Relaxed structures: MgZnO2

One point defect at a time was put into MgZnO2: Mg vacancy; Mg-on-Zn antisite. The perfect cell has 64 atoms. Its lattice was held, and the atoms relaxed.

A neutral Mg vacancy in MgZnO2 (P-4m2), 64-atom cell, spin-polarized, relaxed in PBE:
{"group": "I-42m", "cell": {"a": 9.283, "c": 18.191}, "sites": [["Mg", "2b", 0, 0, 0.5], ["Mg", "4c", 0, 0.5, 0], ["Mg", "4d", 0, 0.5, 0.25], ["Mg", "4e", 0, 0, 0.2495], ["Mg", "8i", 0.249, 0.249, 0.2495], ["Mg", "8i", 0.2495, 0.2495, 0.9986], ["O", "8i", 0.1245, 0.1245, 0.3115], ["O", "8i", 0.1249, 0.1249, 0.5613], ["O", "8i", 0.1262, 0.1262, 0.8108], ["O", "8i", 0.1383, 0.1383, 0.0703], ["O", "16j", 0.124, 0.3752, 0.6888], ["O", "16j", 0.1243, 0.3749, 0.4379], ["Zn", "16j", 0.0009, 0.2496, 0.6251], ["Zn", "16j", 0.0014, 0.2495, 0.8749]]}

A neutral Mg-on-Zn antisite in MgZnO2 (P-4m2), 64-atom cell, relaxed in PBE:
{"group": "I-42m", "cell": {"a": 9.283, "c": 18.191}, "sites": [["Mg", "2b", 0, 0, 0.5], ["Mg", "16j", 0.0003, 0.25, 0.8751], ["Mg", "16j", 0.0009, 0.2502, 0.6253], ["O", "8i", 0.1236, 0.1236, 0.5633], ["O", "8i", 0.1249, 0.1249, 0.3136], ["O", "8i", 0.125, 0.125, 0.8135], ["O", "8i", 0.1251, 0.1251, 0.0634], ["O", "16j", 0.1246, 0.3745, 0.1866], ["O", "16j", 0.1247, 0.3746, 0.4365], ["Zn", "2a", 0, 0, 0], ["Zn", "4c", 0, 0.5, 0], ["Zn", "4d", 0, 0.5, 0.25], ["Zn", "4e", 0, 0, 0.25], ["Zn", "8i", 0.2492, 0.2492, 0.5005], ["Zn", "8i", 0.2497, 0.2497, 0.2502]]}
